Relaxed structures: La2GaAl2As

One point defect at a time was put into La2GaAl2As: As-on-Ga antisite; La-on-Ga antisite. The perfect cell has 30 atoms. Its lattice was held, and the atoms relaxed.

A neutral As-on-Ga antisite in La2GaAl2As (Imm2), 30-atom cell, relaxed in PBEsol:
30
Lattice="8.6586 -4.3422 0 -4.3293 -8.6843 0 6.4939 2.1711 -7.3478" pbc="T T T"
As 8.659 -6.513 -6.768
Ga 12.986 -2.197 -6.769
Ga 8.66 -2.146 -6.769
Ga 4.322 -6.504 -6.747
Ga 4.337 -2.181 -6.747
La 6.511 -8.665 -5.494
La 6.513 -4.365 -5.486
La 10.806 -4.361 -5.494
La 2.146 -4.319 -5.486
La 6.494 0 -5.488
Al -0.001 -6.517 -4.329
Al 4.312 -6.511 -4.309
Al 8.659 -6.513 -4.258
Al 4.346 -2.174 -4.309
Al 8.66 -2.168 -4.329
As 4.321 -8.69 -3.067
As 4.329 -4.342 -3.052
As 4.338 0.005 -3.067
As 8.659 -8.718 -3.042
As 8.658 -4.309 -3.042
La 6.494 -10.855 -1.854
La 6.493 -6.517 -1.857
La 2.166 -2.167 -1.857
La 2.161 -6.528 -1.842
La 6.497 -2.156 -1.842
Al -0.043 -8.685 -0.602
Al 4.372 -8.684 -0.602
Al 0 -4.342 -0.569
Al 4.329 -4.342 -0.574
Al 8.659 -4.342 -0.569

A neutral La-on-Ga antisite in La2GaAl2As (Imm2), 30-atom cell, relaxed in PBEsol:
30
Lattice="8.6586 -4.3422 0 -4.3293 -8.6843 0 6.4939 2.1711 -7.3478" pbc="T T T"
Ga 4.318 -6.51 -6.782
La 8.633 -4.992 -6.841
Ga 4.339 -2.205 -6.766
Ga 12.923 -2.113 -6.788
Ga 8.646 -1.77 -6.737
La 6.488 -8.698 -5.462
La 2.152 -4.361 -5.452
La 6.466 -0.028 -5.449
La 10.987 -4.393 -5.304
La 6.31 -4.375 -5.244
Al 8.591 -10.834 -4.354
Al 8.631 -6.55 -4.367
Al 4.392 -6.603 -4.336
Al 8.669 -2.299 -4.342
Al 4.305 -2.205 -4.283
As 4.377 -8.812 -3.074
As 4.338 -0.026 -3.055
As 8.621 -8.668 -3.01
As 4.259 -4.381 -2.996
As 8.63 -4.416 -2.958
La 2.158 -6.583 -2.261
La 2.138 -2.173 -1.858
La 6.483 -2.192 -1.852
La 6.502 -10.916 -1.839
La 6.463 -6.581 -1.802
Al 0.027 -8.883 -0.564
Al 4.28 -8.887 -0.561
Al 0.06 -4.558 -0.511
Al 4.234 -4.551 -0.525
Al 8.622 -4.39 -0.503
